Sc2YGa3N6 (Cm)

Sc2YGa3N6 was built from Sc2InGa3N6 (Cm; itself made from ScN by substitution) by replacing In by Y.

How was it computed?
We optimised the atoms and lattice with plane-wave PBE in our DFT code, keeping the symmetry. We then ran the hybrid PBE0+D3(BJ) (our DFT code) on the result. For comparison we relaxed it with the machine-learned potential MACE-MPA-0.

Computing times, on virtual CPUs of a shared Intel Xeon (Granite Rapids) server
Method | k-points | One run
PBE (our DFT code) | 6×6×4 | 98 s on 1 CPU
PBE0+D3(BJ) (our DFT code) | 4×4×2 | 5.3 min on 1 CPU
MACE-MPA-0 | n/a | under 1 s on 1 CPU
One run is the wall time to compute the 12-atom cell from scratch, at fixed geometry with those k-points, plus any analysis of its bands, orbitals and charges, which differs between methods.

A machine-learned potential finds that this structure, once disturbed, distorts and gains at least 63 meV per atom.

Where are the atoms?
The crystal is monoclinic (Cm). Its primitive cell in extended XYZ format, in Å:
12
Lattice="4.8907 -2.2767 0.247 4.8907 2.2767 0.247 -1.6571 0 6.2106" pbc="T T T"
N 7.843 0 1.544
N 1.046 0 2.278
N 3.975 0 3.582
N 7.092 0 4.475
N 0.555 0 5.396
N 5.005 0 0.515
Sc 5.88 0 2.44
Sc 5.175 0 5.458
Ga 3.003 0 1.029
Ga 8.767 0 3.351
Ga 2.037 0 4.043
Y -1.632 0 6.117

What does the calculation predict?
Property | Method and value
Band gap (eV) | PBE gives 0.97, PBE0+D3(BJ) gives 2.68
Formation energy (eV/atom) | PBE gives −0.817, MACE-MPA-0 gives −0.896
Volume per atom (Å³) | PBE gives 11.68, MACE-MPA-0 gives 11.82
Harmonic-mean electron mass (m_e) | PBE gives 0.182
Harmonic-mean hole mass (m_e) | PBE gives 0.47

In PBE the gap is direct; the valence edge is mainly N p; the conduction edge is mainly Ga s and N s. PBE in the program VASP has no result, as its relaxation didn't settle in 14 steps. r2SCAN in our DFT code has no result, as its relaxation didn't settle in 14 steps.

What is known of its stability?
At 0 K, PBE finds it unstable, with imaginary vibration at the zone centre (down to 188i cm⁻¹).